Relaxed structures: PbGe5

Films of PbGe5 were cut with (001) or (110) faces. Each has the bulk's composition, and bare surfaces. The in-plane lattice was held at the bulk's, and all atoms relaxed.

The (001) surface of PbGe5 (C2/m), 9.8 Å film, relaxed in PBE (GPAW):
12
Lattice="4.133 0 0 -2.0665 7.907 0 0 0 21.3241" pbc="T T F"
Ge 2.066 3.699 6.238
Ge 2.066 6.128 7.135
Ge 0 7.476 7.747
Ge 2.066 2.108 8.265
Ge 0 2.161 9.711
Pb 2.066 6.276 9.988
Pb 0 4.377 11.337
Ge 0 0.585 11.613
Ge 2.066 0.637 13.059
Ge 2.066 3.177 13.577
Ge 0 4.525 14.189
Ge 0 6.953 15.086

The (110) surface of PbGe5 (C2/m), 8.0 Å film, relaxed in PBE (GPAW):
24
Lattice="10.1756 -0.0001 0 -2.1336 7.8892 0 0 0 20.4518" pbc="T T F"
Ge 1.384 2.287 6.604
Pb 4.157 2.06 6.799
Ge 3.567 7.627 6.763
Ge 1.22 6.612 7.565
Ge 0.54 4.126 8.103
Ge 1.446 0.334 8.168
Ge 7.338 0.745 8.69
Ge 7.305 7.182 8.858
Ge 8.521 3.105 9.134
Pb 4.159 4.002 9.181
Ge 6.823 4.892 9.78
Ge 2.126 5.857 9.819
Ge 3.782 7.757 10.633
Ge 1.219 0.832 10.672
Pb 3.883 1.722 11.271
Ge -0.479 2.619 11.318
Ge -1.397 6.432 11.594
Ge 0.704 4.979 11.762
Ge 7.502 1.598 12.348
Ge 6.596 5.39 12.284
Ge 4.689 7.001 12.887
Pb 3.885 3.664 13.653
Ge 2.342 5.986 13.689
Ge 6.658 3.437 13.848
